Relaxed structures: CoZnSn

Superlattices of CoZnSn and CoZnGe were built with (100) interfaces. Each has n planes of Sn and then n of Ge, and n was varied. Indices refer to the conventional cell of the ordered crystal (Amm2). Each stands free: its atoms and lattice relaxed, so the two kinds of layer share one in-plane lattice. The two pure crystals are given unstrained, in the same structure.

CoZnSn (Amm2), relaxed in PBEsol (VASP):
{"group": "Amm2", "cell": {"a": 4.227, "b": 5.442, "c": 8.545}, "sites": [["Co", "4d", 0, 0.2474, 0.9998], ["Sn", "2a", 0, 0, 0.2475], ["Sn", "2b", 0.5, 0, 0.5373], ["Zn", "2a", 0, 0, 0.7587], ["Zn", "2b", 0.5, 0, 0.961]]}

Co2Zn2SnGe (Amm2), 1 + 1 superlattice, relaxed in PBEsol (VASP):
{"group": "Amm2", "cell": {"a": 4.276, "b": 5.341, "c": 8.071}, "sites": [["Co", "4d", 0, 0.2475, 0.0024], ["Ge", "2a", 0, 0, 0.247], ["Sn", "2b", 0.5, 0, 0.5231], ["Zn", "2a", 0, 0, 0.7569], ["Zn", "2b", 0.5, 0, 0.9725]]}

Co2Zn2SnGe (Cm), 2 + 2 superlattice, relaxed in PBEsol (VASP):
{"group": "Cm", "cell": {"a": 8.292, "b": 5.303, "c": 8.292, "beta": 90.16}, "sites": [["Co", "4b", 0.0027, 0.2544, 0.9908], ["Co", "4b", 0.4983, 0.2436, 0.5123], ["Ge", "2a", 0.0063, 0.5, 0.7514], ["Ge", "2a", 0.2461, 0, 0.0159], ["Sn", "2a", 0.0585, 0.5, 0.2503], ["Sn", "2a", 0.2432, 0, 0.4611], ["Zn", "2a", 0.2566, 0.5, 0.5382], ["Zn", "2a", 0.2594, 0.5, 0.9753], ["Zn", "2a", 0.4417, 0.5, 0.2504], ["Zn", "2a", 0.4945, 0.5, 0.7512]]}

CoZnGe (Amm2), relaxed in PBEsol (VASP):
{"group": "Amm2", "cell": {"a": 4.028, "b": 5.247, "c": 8.112}, "sites": [["Co", "4d", 0, 0.2416, 0.5028], ["Ge", "2a", 0, 0, 0.2444], ["Ge", "2b", 0.5, 0, 0.51], ["Zn", "2a", 0, 0, 0.7585], ["Zn", "2b", 0.5, 0, 0.9857]]}
